Monoclinic InB2AsBi2 from first principles

InB2AsBi2 was derived from InAl2AsSb2 (Cm; itself made from AlSb by substitution) by replacing Sb by Bi, then replacing Al by B.

How was it computed?
We optimised the atoms and lattice with plane-wave r2SCAN in VASP, keeping the symmetry. For comparison we relaxed it with the machine-learned potential PET-OMAD-S.

Computing times, on virtual CPUs of a shared server
Method | k-points | One run
r2SCAN (VASP) | 9×7×9 | not given
r2SCAN (GPAW) | 9×7×9 | 4.4 min on 8 CPUs
PET-OMAD-S | n/a | under 1 s on 1 CPU
One run is the wall time to compute the 6-atom cell from scratch, at fixed geometry with those k-points, plus any analysis of its bands, orbitals and charges, which differs between methods.

The density of states is a broadened average over interpolated bands, and can be 20% or more from the value at the Fermi level itself.

Where are the atoms?
The crystal is monoclinic (Cm). Its primitive cell in JSON:
{"lattice_angstrom": [[0.0, 3.6001, 0.0], [-2.6128, 0.0, 5.2944], [4.4723, -1.8001, 5.2491]], "species": ["B", "B", "As", "In", "Bi", "Bi"], "fractional": [[0.0143, 0.0192, 0.0285], [0.6429, 0.3338, 0.2857], [0.5305, 0.1915, 0.0611], [0.3467, 0.5948, 0.6935], [0.1344, 0.5904, 0.2687], [0.8312, 0.0203, 0.6625]]}

What does the calculation predict?
Formation energy (eV/atom): r2SCAN gives 0.469, PET-OMAD-S gives 0.484
Volume per atom (Å³): r2SCAN gives 22.44, PET-OMAD-S gives 21.98
Bulk modulus (GPa): PET-OMAD-S gives 68
Density of states at E_F (states/eV per atom): r2SCAN gives 0.32

It has no band gap in r2SCAN.

What is known of its stability?
At 0 K, PET-OMAD-S finds a vibration that is very soft or unstable. In r2SCAN it is unstable against its elements.